Trigonal Ca4Zn3Sn from first principles

The starting structure is a calculated one from the Alexandria database (agm005937011).

Method
We optimised the atoms and lattice with plane-wave r2SCAN in our DFT code, keeping the symmetry. We then ran the hybrid HSE06 (our DFT code) on the result. For comparison we relaxed it with PBEsol (our DFT code) and the machine-learned potential PET-MAD-S 1.6.

Computing times, on virtual CPUs of a shared AMD EPYC server
Method | k-points | One run
r2SCAN (our DFT code) | 9×9×9 | 1.8 min on 1 CPU
r2SCAN (VASP) | 9×9×9 | not given
PBEsol (our DFT code) | 9×9×9 | 61 s on 1 CPU
r2SCAN+SOC (our DFT code) | 9×9×9 | 2 min on 2 CPUs
HSE06 (our DFT code) | 9×9×9 | 52 s on 16 CPUs
HISS (our DFT code) | 9×9×9 | 52 s on 16 CPUs
PET-MAD-S 1.6 | n/a | under 1 s on 1 CPU
One run is the wall time to compute the 8-atom cell from scratch, at fixed geometry with those k-points, plus any analysis of its bands, orbitals and charges, which differs between methods.

HSE06 tends to make a metal's bands too wide and its moments too large, so a GGA is often nearer to measurement. The density of states is a broadened average over interpolated bands, and can be 20% or more from the value at the Fermi level itself.

Structure
Trigonal, R-3m (No. 166, hexagonal axes), with a = 5.227 Å, c = 25.798 Å
Ca 6c (0, 0, 0.1228), 6c (0, 0, 0.3736)
Zn 3a (0, 0, 0), 6c (0, 0, 0.2539)
Sn 3b (0, 0, 1/2)

Properties
Property | r2SCAN | HSE06 | PBEsol | PET-MAD-S 1.6
Formation energy (eV/atom) | −0.371 | n/a | −0.349 | −0.388
Volume per atom (Å³) | 25.43 | n/a | 24.55 | 25.49
Bulk modulus (GPa) | n/a | n/a | 38 | 35
Density of states at E_F (states/eV per atom) | 0.63 | 0.56 | 0.69 | n/a
Shear modulus (GPa) | n/a | n/a | 21 | 23
Debye temperature from elasticity (K) | n/a | n/a | 259 | 274
Highest phonon at Γ (cm⁻¹) | n/a | n/a | 190 | 186

It has no band gap in r2SCAN. It has none in HSE06 or HISS either.

Stability
At 0 K, PBEsol finds no imaginary vibration at the zone centre.